Relaxed structures from a DFT study of interstitial H in GaSb (F-43m)

They can include metastable forms and reference structures, such as a clean host or a free molecule. Learned potentials proposed many of the starting structures, and made any amorphous part.

A periodic cell (Ga27HSb27, charge +1), relaxed in r2SCAN+rVV10:
55
Lattice="9.157 0 -9.157 0 9.157 -9.157 9.157 9.157 0" pbc="T T T"
Sb 10.93 10.456 -16.974
Sb 13.749 13.73 -16.767
Sb 16.78 16.772 -16.77
H 10.186 11.57 -15.863
Sb 10.705 7.614 -13.734
Sb 7.638 10.662 -13.715
Sb 13.769 10.697 -13.738
Sb 16.811 13.741 -13.742
Sb 13.761 16.805 -13.724
Sb 10.759 13.818 -13.65
Ga 6.136 6.11 -12.218
Ga 3.07 9.171 -12.208
Ga 9.214 9.163 -12.203
Ga 6.139 12.221 -12.211
Ga 12.245 12.19 -12.186
Ga 9.16 15.307 -12.16
Sb 10.701 4.567 -10.692
Sb 7.669 7.635 -10.702
Sb 13.746 7.626 -10.686
Sb 4.645 10.676 -10.715
Sb 10.708 10.693 -10.669
Sb 16.784 10.696 -10.711
Sb 7.647 13.745 -10.669
Sb 13.762 13.755 -10.689
Sb 10.712 16.818 -10.653
Ga 3.072 6.098 -9.152
Ga 9.209 6.124 -9.175
Ga 12.229 9.149 -9.16
Ga 18.236 9.134 -9.178
Ga 6.151 9.15 -9.165
Ga 3.152 12.232 -9.228
Ga 9.177 12.217 -9.153
Ga 15.254 12.188 -9.169
Ga 6.1 15.254 -9.152
Sb 7.631 4.603 -7.696
Sb 4.645 7.595 -7.647
Sb 10.702 7.643 -7.627
Sb 7.658 10.683 -7.638
Sb 13.738 10.688 -7.634
Sb 10.706 13.736 -7.632
Ga 6.106 0.012 -6.116
Ga 3.07 3.057 -6.101
Ga 0.026 6.098 -6.112
Ga 6.143 6.087 -6.097
Ga 12.241 6.136 -6.109
Ga 9.178 9.164 -6.102
Ga 6.143 12.206 -6.113
Ga 3.17 9.063 -6.049
Ga 8.958 3.344 -5.846
Sb 4.606 4.573 -4.583
Sb 7.655 7.634 -4.585
Sb 10.703 10.687 -4.581
Ga 0.021 3.05 -3.066
Ga 3.077 6.089 -3.052
Ga 6.114 9.136 -3.061

A periodic cell (Ga27HSb27, charge -1), relaxed in r2SCAN+rVV10:
55
Lattice="9.157 0 -9.157 0 9.157 -9.157 9.157 9.157 0" pbc="T T T"
Ga 15.246 15.258 -18.251
Ga 12.129 12.123 -18.226
Sb 10.449 10.491 -17.016
Sb 13.688 13.706 -16.788
Sb 16.738 16.751 -16.665
Ga 12.116 9.271 -15.353
Ga 9.245 12.13 -15.336
Ga 9.192 6.119 -15.199
Ga 6.128 9.199 -15.182
Ga 15.254 12.237 -15.244
Ga 12.231 15.259 -15.236
Sb 13.695 10.702 -13.773
Sb 10.681 13.713 -13.772
Sb 10.726 7.681 -13.72
Sb 7.674 10.742 -13.702
Sb 16.805 13.742 -13.709
Sb 13.758 16.804 -13.707
Ga 9.211 3.107 -12.179
Ga 6.133 6.12 -12.178
Ga 12.245 6.169 -12.16
Ga 3.127 9.2 -12.181
Ga 9.181 9.178 -12.188
Ga 15.252 9.255 -12.217
Ga 12.224 12.238 -12.214
Ga 6.156 12.263 -12.156
Ga 9.215 15.264 -12.215
Sb 7.658 7.653 -10.654
Sb 10.71 10.714 -10.659
Sb 16.776 10.791 -10.69
Sb 13.758 13.743 -10.662
Sb 10.799 16.757 -10.721
Sb 10.739 4.611 -10.64
Sb 13.786 7.689 -10.645
Sb 4.612 10.741 -10.638
Sb 7.673 13.791 -10.635
Ga 6.132 3.109 -9.101
Ga 3.113 6.12 -9.117
Ga 9.184 6.12 -9.127
Ga 6.126 9.178 -9.13
Ga 12.237 9.188 -9.124
Ga 9.186 12.233 -9.126
Sb 7.67 4.613 -7.57
Sb 4.593 7.683 -7.584
Sb 10.711 7.658 -7.601
Sb 7.652 10.715 -7.6
Sb 13.769 10.714 -7.587
Sb 10.717 13.766 -7.595
Ga 3.1 3.097 -6.055
Ga 6.149 6.17 -6.062
Ga 9.189 9.188 -6.076
Sb 4.622 4.638 -4.53
Sb 7.668 7.691 -4.526
Sb 10.726 10.714 -4.543
H 7.711 7.614 -1.443
Ga 8.625 8.6 -0.521

A periodic cell (Ga27HSb27, atomic moments summing to 0.5 μB), relaxed in r2SCAN+rVV10:
55
Lattice="9.157 0 -9.157 0 9.157 -9.157 9.157 9.157 0" pbc="T T T"
Ga 15.293 15.284 -18.302
Sb 11.11 10.325 -17.171
Sb 13.771 13.769 -16.765
Sb 16.807 16.815 -16.768
H 9.931 11.338 -15.991
Ga 6.125 9.184 -15.242
Ga 12.237 15.291 -15.247
Sb 10.694 7.652 -13.727
Sb 7.622 10.703 -13.685
Sb 13.766 10.7 -13.724
Sb 10.73 13.765 -13.717
Sb 16.808 13.752 -13.731
Sb 13.759 16.813 -13.719
Ga 6.13 6.121 -12.199
Ga 12.229 6.125 -12.206
Ga 3.064 9.165 -12.185
Ga 9.18 9.18 -12.191
Ga 6.112 12.202 -12.193
Ga 12.237 12.224 -12.195
Ga 9.172 15.243 -12.217
Sb 10.688 4.608 -10.689
Sb 13.754 7.647 -10.672
Sb 7.652 7.652 -10.673
Sb 4.612 10.695 -10.684
Sb 10.707 10.706 -10.671
Sb 16.807 10.703 -10.683
Sb 7.638 13.742 -10.682
Sb 13.763 13.753 -10.672
Sb 10.687 16.75 -10.716
Ga 9.172 12.228 -9.15
Ga 6.13 3.067 -9.144
Ga 3.073 6.12 -9.147
Ga 9.182 6.131 -9.144
Ga 6.113 9.159 -9.14
Ga 12.235 9.178 -9.144
Sb 7.657 4.6 -7.634
Sb 4.648 7.584 -7.607
Sb 10.708 7.654 -7.62
Sb 7.652 10.691 -7.63
Sb 13.759 10.706 -7.618
Sb 10.704 13.749 -7.624
Ga 3.075 3.072 -6.09
Ga 0.024 6.116 -6.102
Ga 6.153 6.079 -6.091
Ga 3.164 9.087 -6.055
Ga 9.176 9.17 -6.092
Ga 6.134 12.214 -6.103
Ga 9.049 3.174 -5.951
Sb 4.604 4.59 -4.562
Sb 7.655 7.637 -4.572
Sb 10.71 10.693 -4.571
Ga 0.025 3.059 -3.056
Ga 6.13 9.159 -3.045
Ga 3.148 3.14 -0.063
Ga 9.139 9.1 -0.068

A periodic cell (Ga27HSb27, charge +1), relaxed in r2SCAN+rVV10:
55
Lattice="9.157 0 -9.157 0 9.157 -9.157 9.157 9.157 0" pbc="T T T"
Sb 10.698 10.661 -16.806
Sb 13.745 13.743 -16.8
Sb 16.792 16.785 -16.791
Ga 6.116 9.155 -15.271
Ga 9.183 12.186 -15.273
Ga 15.252 12.228 -15.262
Ga 12.213 15.247 -15.271
Ga 12.142 9.167 -15.183
Sb 13.739 16.785 -13.762
Sb 10.648 7.615 -13.697
Sb 7.642 10.677 -13.748
Sb 13.758 10.668 -13.745
Sb 10.697 13.72 -13.749
Sb 16.789 13.735 -13.732
Ga 9.151 9.158 -12.201
Ga 12.221 12.189 -12.229
Ga 9.175 15.238 -12.222
Ga 15.243 15.262 -12.23
Ga 12.215 18.287 -12.238
Sb 10.681 4.576 -10.684
Sb 7.648 7.601 -10.702
Sb 13.738 7.627 -10.685
Sb 4.537 10.734 -10.746
Sb 10.693 10.678 -10.691
Sb 16.789 10.681 -10.684
Sb 7.637 13.738 -10.689
Sb 13.75 13.713 -10.704
Sb 10.675 16.796 -10.7
Ga 6.366 9.457 -9.402
Ga 12.216 9.153 -9.165
Ga 9.19 12.227 -9.178
Ga 15.261 12.195 -9.155
Ga 12.162 15.198 -9.239
Ga 12.209 3.066 -9.145
Ga 9.172 6.099 -9.141
H 5.3 8.534 -8.347
Sb 7.65 4.552 -7.643
Sb 10.699 7.627 -7.637
Sb 7.705 10.737 -7.576
Sb 13.739 10.674 -7.637
Sb 10.689 13.73 -7.621
Sb 4.375 7.393 -7.426
Ga 6.19 6.04 -6.05
Ga 9.192 9.127 -6.094
Ga 12.225 12.193 -6.112
Ga 9.152 15.258 -6.106
Sb 4.577 4.571 -4.576
Sb 7.647 7.638 -4.562
Sb 10.689 10.691 -4.579
Ga 6.132 3.066 -3.079
Ga 9.155 12.204 -3.05
Ga 3.056 6.098 -3.042
Ga 6.106 9.148 -3.041
Ga 6.114 6.108 -0.007
Ga 9.152 9.149 -0.002

A periodic cell (Ga27HSb27, charge +1), relaxed in r2SCAN+rVV10:
55
Lattice="9.157 0 -9.157 0 9.157 -9.157 9.157 9.157 0" pbc="T T T"
Sb 10.659 10.761 -16.867
Sb 13.74 13.733 -16.787
Sb 16.788 16.789 -16.791
Ga 12.221 15.26 -15.261
Ga 15.257 18.3 -15.26
H 11.192 8.433 -14.767
Sb 7.649 10.67 -13.766
Sb 10.699 13.737 -13.736
Sb 16.738 13.677 -13.71
Sb 13.74 16.783 -13.733
Sb 10.458 7.386 -13.579
Sb 13.759 10.694 -13.647
Ga 3.065 9.153 -12.211
Ga 9.104 9.176 -12.159
Ga 6.139 12.189 -12.223
Ga 12.193 12.232 -12.171
Ga 9.173 15.246 -12.204
Ga 15.245 15.251 -12.198
Sb 10.692 4.608 -10.723
Sb 7.609 7.62 -10.665
Sb 13.768 7.636 -10.666
Sb 4.597 10.682 -10.702
Sb 10.694 10.664 -10.674
Sb 16.809 10.695 -10.663
Sb 7.647 13.719 -10.69
Sb 10.695 16.783 -10.691
Sb 13.735 13.74 -10.648
Ga 9.177 6.113 -9.163
Ga 6.11 9.16 -9.161
Ga 9.152 12.181 -9.16
Ga 6.128 15.233 -9.159
Ga 9.175 18.286 -9.166
Ga 6.114 3.051 -9.14
Ga 12.222 9.145 -9.146
Ga 12.185 15.259 -9.143
Sb 4.616 7.602 -7.652
Sb 7.65 4.589 -7.641
Sb 10.694 7.628 -7.628
Sb 7.63 10.669 -7.62
Sb 13.741 10.681 -7.628
Sb 10.68 13.702 -7.633
Ga 3.298 9.435 -6.347
Ga 9.048 15.136 -6.161
Ga 9.168 3.073 -6.1
Ga 6.145 6.105 -6.095
Ga 9.172 9.15 -6.104
Ga 6.082 12.178 -6.109
Ga 12.214 12.194 -6.099
Sb 4.622 4.553 -4.608
Sb 7.661 7.625 -4.572
Sb 10.692 10.674 -4.579
Ga 0.019 3.037 -3.055
Ga 3.163 6.076 -3.051
Ga 6.162 9.132 -3.026
Ga 3.083 3.093 -0.059

A periodic cell (Ga27HSb27, atomic moments summing to 0.5 μB), relaxed in r2SCAN+rVV10:
55
Lattice="9.157 0 -9.157 0 9.157 -9.157 9.157 9.157 0" pbc="T T T"
Ga 15.347 15.295 -18.248
Sb 10.696 10.638 -16.805
Sb 13.774 13.735 -16.777
Sb 16.957 16.918 -16.601
H 8.817 8.989 -15.602
Ga 9.138 12.136 -15.286
Ga 12.19 15.205 -15.265
Sb 13.716 10.632 -13.752
Sb 10.665 13.664 -13.759
Sb 10.71 7.565 -13.713
Sb 7.617 10.623 -13.744
Sb 16.777 13.668 -13.727
Sb 13.686 16.727 -13.71
Ga 9.149 9.09 -12.225
Ga 6.137 12.174 -12.198
Ga 12.199 12.16 -12.221
Ga 9.161 15.204 -12.23
Ga 15.261 15.217 -12.213
Ga 12.209 18.294 -12.195
Sb 10.704 4.534 -10.67
Sb 7.626 7.582 -10.68
Sb 10.669 10.63 -10.704
Sb 4.593 10.662 -10.679
Sb 16.775 10.653 -10.709
Sb 7.644 13.72 -10.66
Sb 13.73 13.683 -10.697
Sb 10.697 16.728 -10.716
Sb 13.77 7.602 -10.65
Ga 9.163 6.06 -9.161
Ga 6.099 9.114 -9.161
Ga 12.197 9.119 -9.169
Ga 9.156 12.155 -9.167
Ga 15.262 12.172 -9.162
Ga 12.215 15.217 -9.165
Ga 3.087 12.186 -9.135
Sb 7.629 4.538 -7.636
Sb 4.579 7.586 -7.632
Sb 10.681 7.591 -7.633
Sb 7.629 10.636 -7.634
Sb 13.706 10.663 -7.647
Sb 10.691 13.674 -7.642
Ga 6.102 6.059 -6.106
Ga 3.032 9.094 -6.112
Ga 9.155 9.114 -6.105
Ga 15.15 9.14 -6.061
Ga 6.095 12.155 -6.108
Ga 12.211 12.18 -6.091
Ga 9.203 15.152 -6.058
Sb 4.595 4.534 -4.561
Sb 7.63 7.586 -4.582
Sb 10.681 10.643 -4.579
Ga 6.094 9.117 -3.069
Ga 3.09 6.061 -3.019
Ga 9.172 12.175 -3.046
Ga 9.201 9.146 -0.086

A periodic cell (Ga27HSb27, atomic moments summing to 0.5 μB), relaxed in r2SCAN+rVV10:
55
Lattice="9.157 0 -9.157 0 9.157 -9.157 9.157 9.157 0" pbc="T T T"
Ga 9.185 9.173 -18.281
Ga 12.202 12.189 -18.288
Sb 13.725 13.756 -16.797
Sb 16.764 16.809 -16.799
Sb 10.779 10.596 -16.719
Ga 9.215 12.164 -15.26
Ga 15.252 12.232 -15.276
Ga 18.272 15.272 -15.271
Ga 12.284 9.034 -15.051
Sb 10.543 7.647 -13.663
Sb 7.596 10.725 -13.749
Sb 13.765 10.727 -13.697
Sb 16.774 13.74 -13.733
Sb 10.679 13.753 -13.738
Sb 13.722 16.806 -13.747
Ga 9.159 3.072 -12.2
Ga 12.172 6.143 -12.222
Ga 9.058 9.203 -12.168
Ga 15.283 9.183 -12.185
Ga 12.199 12.234 -12.201
Ga 15.244 15.276 -12.219
Sb 10.697 4.577 -10.67
Sb 7.599 7.634 -10.667
Sb 13.716 7.663 -10.7
Sb 4.566 10.744 -10.733
Sb 10.658 10.706 -10.692
Sb 16.815 10.7 -10.656
Sb 13.74 13.745 -10.676
Sb 7.614 13.771 -10.701
Sb 10.672 16.811 -10.7
Ga 9.171 6.111 -9.167
Ga 15.238 6.13 -9.175
Ga 6.123 9.246 -9.226
Ga 12.193 9.183 -9.167
Ga 9.148 12.25 -9.173
Ga 12.19 15.275 -9.177
Ga 6.119 3.068 -9.147
Sb 4.649 7.638 -7.731
Sb 7.699 4.55 -7.636
Sb 10.675 7.655 -7.638
Sb 7.633 10.72 -7.641
Sb 13.721 10.71 -7.641
Sb 10.668 13.771 -7.634
Ga 6.151 6.112 -6.166
Ga 3.043 3.081 -6.115
Ga 12.198 6.12 -6.114
Ga 9.151 9.181 -6.114
Ga 15.244 9.177 -6.114
H 4.034 7.673 -5.458
Sb 4.554 4.664 -4.633
Sb 7.616 7.661 -4.597
Sb 10.675 10.713 -4.59
Ga 6.074 3.134 -3.104
Ga 9.143 6.131 -3.071
Ga 12.2 9.178 -3.067

A periodic cell (Ga64HSb64, charge +1), relaxed in r2SCAN+rVV10:
129
Lattice="-12.2093 0 12.2093 0 12.2093 12.2093 -12.2093 12.2093 0" pbc="T T T"
Ga -6.105 6.101 0.006
Ga -6.113 3.056 3.061
Ga -9.155 6.1 3.058
Ga -3.066 6.117 3.07
Ga -6.075 9.133 3.072
Ga -9.057 12.113 3.108
Ga -0.252 3.323 3.328
Sb -4.583 4.577 4.583
Sb -7.628 7.625 4.58
Sb -10.683 10.666 4.588
Sb -13.772 13.694 4.629
Ga -6.106 0.002 6.105
Ga -9.156 3.053 6.104
Ga -3.067 3.066 6.13
Ga -12.206 6.101 6.106
Ga -6.105 6.106 6.111
Ga -9.147 9.145 6.116
Ga -15.259 9.155 6.106
Ga -3.054 9.159 6.114
Ga -12.179 12.204 6.131
Ga -6.101 12.205 6.116
Ga -9.152 15.245 6.133
Ga -0.017 6.153 6.16
Sb -7.63 4.576 7.63
Sb -10.682 7.625 7.634
Sb -4.577 7.629 7.635
Sb -13.731 10.678 7.631
Sb -7.629 10.68 7.636
Sb -16.783 13.729 7.633
Sb -13.736 16.791 7.648
Sb -10.678 13.736 7.658
Ga -6.079 3.067 9.14
Ga -15.259 6.102 9.158
Ga -9.15 6.105 9.157
Ga -18.31 9.155 9.16
Ga -12.202 9.156 9.159
Ga -6.103 9.152 9.16
Ga -0.007 9.165 9.169
Ga -15.249 12.209 9.159
Ga -9.148 12.202 9.171
Ga -3.061 12.201 9.155
Ga -12.211 15.267 9.174
Ga -6.104 15.257 9.163
Ga -15.265 18.32 9.17
Ga -9.154 18.31 9.166
Sb -19.789 13.715 10.645
Sb -10.684 4.575 10.677
Sb -13.73 7.627 10.68
Sb -7.631 7.63 10.687
Sb -16.77 10.672 10.679
Sb -10.682 10.681 10.688
Sb -4.581 10.681 10.686
Sb -13.733 13.733 10.689
Sb -7.629 13.736 10.689
Sb -16.784 16.788 10.692
Sb -10.679 16.788 10.691
Sb -13.733 19.841 10.691
Ga -9.065 3.089 12.129
Ga -12.183 6.122 12.205
Ga -6.105 6.108 12.211
Ga -3.065 9.148 12.209
Ga -15.248 9.151 12.214
Ga -9.152 9.16 12.21
Ga -18.284 12.202 12.209
Ga -12.206 12.21 12.214
Ga -6.11 12.204 12.21
Ga -0.078 12.157 12.168
Ga -3.076 15.244 12.208
Ga -15.256 15.262 12.213
Ga -9.157 15.258 12.215
Ga -12.21 18.311 12.214
Ga -9.155 21.352 12.214
Sb -22.64 13.497 13.516
Sb -13.771 4.618 13.697
Sb -16.78 7.625 13.734
Sb -10.682 7.643 13.741
Sb -19.787 10.636 13.721
Sb -13.732 10.684 13.738
Sb -7.631 10.683 13.74
Sb -16.777 13.733 13.739
Sb -10.683 13.735 13.739
Sb -4.594 13.736 13.741
Sb -13.732 16.785 13.739
Sb -7.631 16.787 13.737
Sb -16.79 19.836 13.742
Sb -10.68 19.833 13.738
Sb -19.829 16.788 13.75
Sb -13.751 22.871 13.758
H -23.468 14.61 14.633
Ga -9.153 6.123 15.253
Ga -12.21 9.166 15.271
Ga -6.105 9.159 15.263
Ga -15.255 12.207 15.268
Ga -9.158 12.21 15.263
Ga -3.075 12.206 15.252
Ga -18.297 15.258 15.264
Ga -12.207 15.26 15.264
Ga -15.259 18.311 15.262
Ga -12.204 21.35 15.267
Sb -13.735 7.638 16.794
Sb -16.782 10.686 16.795
Sb -10.68 10.685 16.792
Sb -19.827 13.744 16.798
Sb -13.732 13.735 16.79
Sb -7.632 13.733 16.79
Sb -16.783 16.787 16.792
Sb -10.682 16.785 16.789
Sb -19.836 19.841 16.792
Sb -13.736 19.835 16.792
Sb -16.789 22.889 16.793
Sb -22.858 16.859 16.867
Ga -9.155 9.161 18.314
Ga -12.21 12.209 18.315
Ga -15.258 15.257 18.315
Ga -18.311 18.312 18.316
Sb -13.733 10.685 19.843
Sb -16.787 13.736 19.843
Sb -10.68 13.733 19.837
Sb -19.834 16.788 19.846
Sb -13.735 16.787 19.839
Sb -16.785 19.838 19.842
Sb -19.834 22.889 19.84
Sb -22.881 19.863 19.868
Ga -9.154 12.209 21.357
Ga -12.205 15.259 21.355
Sb -13.748 13.748 22.879
Sb -16.789 16.789 22.893
Sb -19.834 19.836 22.893
Sb -22.881 22.889 22.893

A periodic cell (Ga64HSb64, charge -1), relaxed in r2SCAN+rVV10:
129
Lattice="-12.2093 0 12.2093 0 12.2093 12.2093 -12.2093 12.2093 0" pbc="T T T"
Ga -3.054 3.082 0.027
Ga -6.102 3.054 3.054
Ga -9.156 6.109 3.054
Ga -12.188 9.151 3.085
Ga -15.269 12.233 3.088
Sb -4.575 4.58 4.581
Sb -7.628 7.636 4.581
Sb -10.66 10.707 4.568
Sb -13.713 13.763 4.568
Ga -9.156 3.054 6.109
Ga -6.099 6.112 6.111
Ga -9.162 9.169 6.103
Ga -12.214 12.207 6.093
Ga -6.146 12.211 6.064
Ga -15.254 15.26 6.106
Sb -7.628 4.58 7.634
Sb -10.686 7.632 7.626
Sb -4.57 7.641 7.639
Sb -13.735 10.683 7.628
Sb -7.628 10.682 7.633
Sb -16.789 13.732 7.63
Sb -10.685 13.732 7.625
Sb -13.736 16.79 7.634
Ga -12.184 3.082 9.157
Ga -15.261 6.102 9.159
Ga -9.159 6.109 9.162
Ga -18.315 9.155 9.159
Ga -12.211 9.157 9.158
Ga -6.093 9.175 9.174
Ga -21.332 12.232 9.152
Ga -15.262 12.207 9.158
Ga -9.156 12.213 9.155
Ga -18.313 15.26 9.165
Ga -12.205 15.261 9.155
Ga -15.247 18.327 9.172
Sb -10.653 4.572 10.704
Sb -13.735 7.627 10.684
Sb -7.629 7.634 10.682
Sb -16.79 10.683 10.684
Sb -10.68 10.683 10.683
Sb -4.557 10.692 10.693
H -1.513 10.693 10.7
Sb -13.735 13.738 10.683
Sb -7.627 13.737 10.683
Sb -19.851 13.764 10.706
Sb -16.785 16.79 10.683
Sb -10.682 16.791 10.683
Sb -13.727 19.86 10.691
Ga -0.573 11.631 11.641
Ga -12.213 6.091 12.207
Ga -6.146 6.065 12.212
Ga -21.334 9.15 12.233
Ga -15.262 9.157 12.208
Ga -9.157 9.155 12.215
Ga -18.326 12.207 12.206
Ga -12.21 12.208 12.209
Ga -6.101 12.206 12.205
Ga -15.265 15.261 12.214
Ga -9.156 15.263 12.207
Ga -12.215 18.317 12.205
Ga -21.455 15.176 12.298
Ga -15.283 21.345 12.253
Sb -23.094 13.532 13.535
Sb -16.792 7.632 13.733
Sb -10.686 7.623 13.733
Sb -13.735 10.683 13.739
Sb -7.626 10.683 13.736
Sb -16.794 13.732 13.734
Sb -10.683 13.735 13.736
Sb -4.578 13.736 13.738
Sb -19.876 16.749 13.729
Sb -13.736 16.791 13.737
Sb -7.631 16.788 13.736
Sb -16.832 19.797 13.729
Sb -10.683 19.839 13.736
Sb -13.715 4.571 13.766
Sb -19.851 10.707 13.76
Sb -13.788 22.842 13.831
Ga -21.455 12.297 15.175
Ga -24.33 15.177 15.176
Ga -15.257 6.109 15.26
Ga -18.316 9.169 15.258
Ga -12.205 9.155 15.263
Ga -15.264 12.213 15.264
Ga -9.156 12.206 15.263
Ga -18.324 15.261 15.263
Ga -12.212 15.263 15.263
Ga -21.367 18.302 15.261
Ga -15.275 18.314 15.259
Ga -18.315 21.353 15.26
Sb -19.878 13.728 16.75
Sb -13.737 7.634 16.79
Sb -16.786 10.682 16.79
Sb -10.683 10.684 16.793
Sb -13.735 13.737 16.791
Sb -7.631 13.735 16.788
Sb -22.898 16.752 16.753
Sb -16.789 16.785 16.786
Sb -10.683 16.788 16.788
Sb -19.841 19.836 16.787
Sb -13.736 19.834 16.787
Sb -16.793 22.889 16.789
Ga -12.207 6.066 18.276
Ga -15.246 9.175 18.327
Ga -12.214 12.206 18.319
Ga -21.367 15.261 18.304
Ga -15.274 15.259 18.315
Ga -18.315 18.311 18.314
Ga -12.217 18.311 18.315
Ga -21.37 21.353 18.314
Ga -15.261 21.364 18.314
Ga -18.316 24.411 18.314
Sb -16.834 13.73 19.795
Sb -10.682 13.736 19.842
Sb -19.842 16.785 19.838
Sb -13.735 16.784 19.839
Sb -22.899 19.799 19.799
Sb -16.788 19.838 19.841
Sb -19.84 22.888 19.835
Sb -13.726 10.692 19.863
Ga -15.287 12.254 21.342
Ga -24.375 21.347 21.349
Ga -18.314 15.26 21.356
Ga -21.37 18.314 21.354
Sb -13.785 13.819 22.843
Sb -22.798 22.845 22.846
Sb -16.789 16.784 22.894
Sb -19.841 19.834 22.892
Ga -18.314 18.312 24.412

A periodic cell (Ga64HSb64, atomic moments summing to 0.5 μB), relaxed in r2SCAN+rVV10:
129
Lattice="-12.2093 0 12.2093 0 12.2093 12.2093 -12.2093 12.2093 0" pbc="T T T"
Ga -3.058 3.052 0.006
Ga -3.062 0.007 3.057
Ga -6.107 3.055 3.056
Ga -9.156 6.105 3.056
Ga -3.065 6.115 3.06
Ga -6.074 9.124 3.054
Ga -9.07 12.12 3.09
Ga -0.161 3.189 3.219
Sb -4.586 4.583 4.583
Sb -7.63 7.631 4.58
Sb -10.692 10.682 4.584
Sb -13.795 13.731 4.639
Ga -9.156 3.055 6.104
Ga -3.084 3.065 6.14
Ga -6.111 6.109 6.109
Ga -0.006 6.119 6.12
Ga -15.261 9.155 6.104
Ga -9.159 9.159 6.106
Ga -3.056 9.161 6.108
Ga -12.213 12.215 6.113
Ga -6.102 12.209 6.106
Ga -9.163 15.26 6.112
Sb -7.629 4.577 7.631
Sb -10.683 7.63 7.627
Sb -4.579 7.631 7.632
Sb -13.734 10.678 7.632
Sb -7.63 10.684 7.629
Sb -16.79 13.726 7.635
Sb -10.684 13.735 7.637
Sb -13.74 16.794 7.64
Ga -0.003 9.128 9.131
Ga -18.298 15.257 9.139
Ga -15.26 6.102 9.157
Ga -9.156 6.109 9.152
Ga -3.058 6.108 9.167
Ga -18.314 9.156 9.157
Ga -12.208 9.154 9.158
Ga -6.106 9.156 9.157
Ga -15.258 12.207 9.159
Ga -9.155 12.208 9.159
Ga -3.055 12.209 9.154
Ga -12.212 15.265 9.161
Ga -6.103 15.258 9.156
Ga -9.155 18.31 9.155
Sb -10.694 4.59 10.674
Sb -13.735 7.629 10.683
Sb -7.631 7.63 10.683
Sb -16.786 10.682 10.682
Sb -10.685 10.684 10.683
Sb -4.579 10.684 10.681
Sb -19.807 13.733 10.65
Sb -13.735 13.736 10.684
Sb -7.631 13.736 10.684
Sb -16.79 16.784 10.682
Sb -10.682 16.788 10.683
Sb -13.737 19.841 10.683
Ga -9.083 3.108 12.134
Ga -0.042 12.121 12.121
Ga -12.211 6.11 12.217
Ga -6.101 6.108 12.209
Ga -15.26 9.157 12.209
Ga -9.155 9.16 12.208
Ga -3.055 9.16 12.21
Ga -18.312 12.208 12.211
Ga -12.211 12.21 12.211
Ga -6.106 12.208 12.208
Ga -15.262 15.264 12.209
Ga -9.158 15.262 12.21
Ga -12.212 18.313 12.207
Ga -6.104 18.311 12.209
Ga -9.155 21.357 12.21
Sb -22.492 13.333 13.333
Sb -13.769 4.609 13.733
Sb -16.778 7.62 13.729
Sb -10.683 7.637 13.734
Sb -19.79 10.63 13.731
Sb -13.736 10.683 13.736
Sb -7.631 10.684 13.737
Sb -16.784 13.734 13.735
Sb -10.684 13.736 13.735
Sb -4.584 13.736 13.736
Sb -19.834 16.8 13.746
Sb -13.735 16.787 13.736
Sb -7.631 16.788 13.736
Sb -16.784 19.839 13.735
Sb -10.683 19.833 13.735
Sb -13.743 22.891 13.745
H -23.654 14.414 14.512
Ga -9.166 6.112 15.264
Ga -12.212 9.159 15.265
Ga -6.105 9.154 15.26
Ga -15.263 12.208 15.265
Ga -9.159 12.21 15.263
Ga -18.311 15.257 15.259
Ga -12.21 15.261 15.262
Ga -15.261 18.312 15.262
Ga -12.206 21.362 15.258
Sb -13.739 7.635 16.791
Sb -16.788 10.679 16.787
Sb -10.683 10.682 16.789
Sb -19.838 13.74 16.794
Sb -13.735 13.734 16.787
Sb -7.632 13.735 16.788
Sb -22.888 16.821 16.825
Sb -16.788 16.785 16.786
Sb -10.683 16.787 16.787
Sb -19.841 19.839 16.787
Sb -13.734 19.84 16.785
Sb -16.789 22.888 16.787
Ga -9.157 9.157 18.314
Ga -12.212 12.207 18.314
Ga -6.106 12.208 18.312
Ga -15.261 15.261 18.312
Ga -18.313 18.313 18.313
Ga -12.21 18.313 18.312
Sb -13.736 10.679 19.84
Sb -16.785 13.734 19.838
Sb -10.682 13.734 19.835
Sb -19.836 16.785 19.839
Sb -13.734 16.785 19.838
Sb -22.888 19.833 19.835
Sb -16.787 19.838 19.84
Sb -19.84 22.892 19.84
Ga -9.16 12.209 21.366
Ga -12.208 15.256 21.36
Sb -22.888 22.84 22.847
Sb -13.743 13.741 22.888
Sb -16.787 16.786 22.89
Sb -19.838 19.834 22.89
